Tetragonal Hf3Sc3Ru4Ir2 from first principles

Hf3Sc3Ru4Ir2 was built from Hf3Ru2Ir (P4/mmm) by making a 1 + 1 superlattice of Hf and Zr (110) planes, then replacing Zr by Sc.

Our DFT code relaxed the cell in r2SCAN, with our DFT code's soft PAW datasets, plane waves to 500 eV, Gaussian smearing of 0.1 eV. A copy was also relaxed with the hybrid HSE06 (our DFT code), PBEsol (our DFT code) and the machine-learned potential SevenNet-l3i5.

Computing times, on virtual CPUs of a shared AMD EPYC server
Method | k-points | One run
r2SCAN (our DFT code) | 7×7×4 | 77 s on 1 CPU
r2SCAN (VASP) | 7×7×4 | not given
PBEsol (our DFT code) | 7×7×4 | 50 s on 1 CPU
r2SCAN-L (VASP) | 7×7×4 | not given
r2SCAN+rVV10 (our DFT code) | 7×7×4 | 47 s on 1 CPU
HSE06 (our DFT code) | 7×7×4 | 73 s on 8 CPUs
HSEsol (our DFT code) | 7×7×4 | 72 s on 8 CPUs
SevenNet-l3i5 | n/a | under 1 s on 1 CPU
PBEsol+DMFT (w2dynamics) | 8×8×4 | not given
One run is the wall time to compute the 12-atom cell from scratch, at fixed geometry with those k-points, plus any analysis of its bands, orbitals and charges, which differs between methods. DMFT's k-points and times are for primitive cells, which can have fewer atoms, and one run covers its bands and all the iterations of its loop.

HSE06 tends to make a metal's bands too wide and its moments too large, so a GGA is often nearer to measurement. The density of states is a broadened average over interpolated bands, and can be 20% or more from the value at the Fermi level itself.

Formation energy (eV/atom): r2SCAN gives −0.922, HSE06 gives −1.055, PBEsol gives −0.811, SevenNet-l3i5 gives −0.878
Volume per atom (Å³): r2SCAN gives 16.67, HSE06 gives 16.61, PBEsol gives 16.32, SevenNet-l3i5 gives 16.86
Bulk modulus (GPa): PBEsol gives 195, SevenNet-l3i5 gives 195
Density of states within 0.4 eV of E_F (states/eV per atom): r2SCAN gives 0.26, HSE06 gives 0.20, PBEsol gives 0.29
Shear modulus (GPa): PBEsol gives 90, SevenNet-l3i5 gives 49
Debye temperature from elasticity (K): PBEsol gives 354, SevenNet-l3i5 gives 267
Highest phonon at Γ (cm⁻¹): PBEsol gives 301, SevenNet-l3i5 gives 273

It has no band gap in r2SCAN. It has none in HSE06 or HSEsol either. Dynamical mean-field theory (PBEsol+DMFT in w2dynamics; U = 4.7 eV and J = 0.62 eV on Ru d) describes the paramagnet at 600 K. Such results depend on U and J. The paramagnet is a Fermi liquid. It has a mass enhancement of 1.0 and no large unscreened d moment.

At 0 K, PBEsol finds no imaginary vibration at the zone centre.

The crystal is tetragonal (P4/mmm). Its primitive cell in POSCAR format:
Hf3Sc3Ru4Ir2
1.0
0 4.5497 0
0 0 4.5497
9.6613 0 0
Ru Sc Hf Ir
4 3 3 2
Direct
0.5 0 0.8325
0 0.5 0.8325
0.5 0 0.1675
0 0.5 0.1675
0 0 0
0 0 0.6712
0 0 0.3288
0.5 0.5 0
0.5 0.5 0.6717
0.5 0.5 0.3283
0.5 0 0.5
0 0.5 0.5